Relaxed structures: ErHCl

Sheets with different numbers of (0001) layers were taken from layered ErHCl, stacked as in the bulk. Each sheet stands free in vacuum, and its atoms and in-plane lattice relaxed.

ErHCl (R-3m), spin-polarized, relaxed in rVV10:
{"group": "R-3m", "cell": {"a": 3.806, "c": 27.135}, "sites": [["Cl", "6c", 0, 0, 0.3864], ["Er", "6c", 0, 0, 0.1144], ["H", "6c", 0, 0, 0.1962]]}

ErHCl (R-3m), spin-polarized, relaxed in r2SCAN+D3(BJ):
{"group": "R-3m", "cell": {"a": 3.713, "c": 27.196}, "sites": [["Cl", "6c", 0, 0, 0.3884], ["Er", "6c", 0, 0, 0.1168], ["H", "6c", 0, 0, 0.1966]]}

A sheet of ErHCl (R-3m), 1 layer, spin-polarized, relaxed in rVV10:
6
Lattice="3.8035 0 0 -1.9017 3.2939 0 0 0 19.1669" pbc="T T F"
Cl 1.902 1.098 6.49
Er 0 0 8.163
H 0 2.196 8.783
H 0 0 10.384
Er 0 2.196 11.004
Cl 1.902 1.098 12.677

A sheet of ErHCl (R-3m), 1 layer, spin-polarized, relaxed in r2SCAN+D3(BJ):
6
Lattice="3.7134 0 0 -1.8567 3.2159 0 0 0 19.1669" pbc="T T F"
Cl 1.857 1.072 6.541
Er 0 0 8.225
H 0 2.144 8.769
H 0 0 10.398
Er 0 2.144 10.942
Cl 1.857 1.072 12.626

A sheet of ErHCl (R-3m), 2 layers, spin-polarized, relaxed in rVV10:
12
Lattice="3.8044 0 0 -1.9022 3.2947 0 0 0 28.2109" pbc="T T F"
Cl 1.902 1.098 6.48
Er 0 0 8.153
H 0 2.196 8.772
H 0 0 10.373
Er 0 2.196 10.992
Cl 1.902 1.098 12.66
Cl 0 0 15.551
Er 0 2.196 17.219
H 1.902 1.098 17.838
H 0 2.196 19.439
Er 1.902 1.098 20.058
Cl 0 0 21.731

A sheet of ErHCl (R-3m), 2 layers, spin-polarized, relaxed in r2SCAN+D3(BJ):
12
Lattice="3.7127 0 0 -1.8563 3.2153 0 0 0 28.2109" pbc="T T F"
Cl 1.856 1.072 6.525
Er 0 0 8.21
H 0 2.144 8.754
H 0 0 10.382
Er 0 2.144 10.925
Cl 1.856 1.072 12.604
Cl 0 0 15.606
Er 0 2.144 17.286
H 1.856 1.072 17.829
H 0 2.144 19.457
Er 1.856 1.072 20
Cl 0 0 21.685
